Relaxed structures: SnGe5

In SnGe5, every Sn atom was replaced by Si or Pb. Each began in the structure of SnGe5, and the atoms and the lattice relaxed within its symmetry.

SnGe5 (Imm2), relaxed in WC (GPAW):
{"group": "Imm2", "cell": {"a": 4.118, "b": 12.358, "c": 5.837}, "sites": [["Ge", "2a", 0, 0, 0.2261], ["Ge", "4d", 0, 0.1685, 0.0003], ["Ge", "4d", 0, 0.3254, 0.2615], ["Sn", "2b", 0, 0.5, 0.0003]]}

SnGe5 (Imm2), relaxed in OFR2 (VASP):
{"group": "Imm2", "cell": {"a": 4.097, "b": 12.294, "c": 5.808}, "sites": [["Ge", "2a", 0, 0, 0.2253], ["Ge", "4d", 0, 0.1686, 0.0004], ["Ge", "4d", 0, 0.3251, 0.2619], ["Sn", "2b", 0, 0.5, 0.0001]]}

SnGe5 (Imm2), relaxed in rSCAN (VASP):
{"group": "Imm2", "cell": {"a": 4.125, "b": 12.38, "c": 5.845}, "sites": [["Ge", "2a", 0, 0, 0.7744], ["Ge", "4d", 0, 0.1685, 0.9995], ["Ge", "4d", 0, 0.3252, 0.7382], ["Sn", "2b", 0, 0.5, 0.0002]]}

SiGe5 (Imm2), relaxed in WC (GPAW):
{"group": "Imm2", "cell": {"a": 3.99, "b": 11.967, "c": 5.641}, "sites": [["Ge", "2a", 0, 0, 0.7425], ["Ge", "4d", 0, 0.1662, 0], ["Ge", "4d", 0, 0.3359, 0.7537], ["Si", "2b", 0, 0.5, 0.0002]]}

SiGe5 (Imm2), relaxed in rSCAN (VASP):
{"group": "Imm2", "cell": {"a": 3.99, "b": 11.968, "c": 5.642}, "sites": [["Ge", "2a", 0, 0, 0.7424], ["Ge", "4d", 0, 0.1662, 0], ["Ge", "4d", 0, 0.336, 0.7537], ["Si", "2b", 0, 0.5, 0.0001]]}

SiGe5 (Imm2), relaxed in HSEsol (our DFT code):
{"group": "Imm2", "cell": {"a": 3.956, "b": 11.865, "c": 5.592}, "sites": [["Ge", "2a", 0, 0, 0.743], ["Ge", "4d", 0, 0.1662, 0], ["Ge", "4d", 0, 0.3358, 0.7534], ["Si", "2b", 0, 0.5, 0.0002]]}

PbGe5 (Imm2), relaxed in PBEsol (our DFT code):
{"group": "Imm2", "cell": {"a": 4.138, "b": 12.472, "c": 5.928}, "sites": [["Ge", "2a", 0, 0, 0.2141], ["Ge", "4d", 0, 0.1691, 0.0003], ["Ge", "4d", 0, 0.3213, 0.2662], ["Pb", "2b", 0, 0.5, 0.0029]]}

PbGe5 (Imm2), relaxed in WC (GPAW):
{"group": "Imm2", "cell": {"a": 4.144, "b": 12.48, "c": 5.927}, "sites": [["Ge", "2a", 0, 0, 0.7845], ["Ge", "4d", 0, 0.1691, 0.9999], ["Ge", "4d", 0, 0.3217, 0.7342], ["Pb", "2b", 0, 0.5, 0.9974]]}

PbGe5 (Imm2), relaxed in OFR2 (VASP):
{"group": "Imm2", "cell": {"a": 4.133, "b": 12.445, "c": 5.907}, "sites": [["Ge", "2a", 0, 0, 0.7851], ["Ge", "4d", 0, 0.1691, 0.9997], ["Ge", "4d", 0, 0.3215, 0.7338], ["Pb", "2b", 0, 0.5, 0.9979]]}

PbGe5 (Imm2), relaxed in rSCAN (VASP):
{"group": "Imm2", "cell": {"a": 4.156, "b": 12.519, "c": 5.94}, "sites": [["Ge", "2a", 0, 0, 0.7861], ["Ge", "4d", 0, 0.1692, 0.9994], ["Ge", "4d", 0, 0.3213, 0.7335], ["Pb", "2b", 0, 0.5, 0.9982]]}

PbGe5 (Imm2), relaxed in HSE06 (our DFT code):
{"group": "Imm2", "cell": {"a": 4.155, "b": 12.484, "c": 5.914}, "sites": [["Ge", "2a", 0, 0, 0.2166], ["Ge", "4d", 0, 0.169, 0.0003], ["Ge", "4d", 0, 0.3221, 0.2658], ["Pb", "2b", 0, 0.5, 0.0011]]}

PbGe5 (Imm2), relaxed in HSEsol (our DFT code):
{"group": "Imm2", "cell": {"a": 4.115, "b": 12.36, "c": 5.854}, "sites": [["Ge", "2a", 0, 0, 0.7832], ["Ge", "4d", 0, 0.169, 0.9999], ["Ge", "4d", 0, 0.322, 0.7342], ["Pb", "2b", 0, 0.5, 0.9987]]}

PbGe5 (Imm2), relaxed in LDA (CP2K):
{"group": "Imm2", "cell": {"a": 4.076, "b": 12.247, "c": 5.795}, "sites": [["Ge", "2a", 0, 0, 0.781], ["Ge", "4d", 0, 0.1688, 0.9996], ["Ge", "4d", 0, 0.3227, 0.7354], ["Pb", "2b", 0, 0.5, 0.999]]}
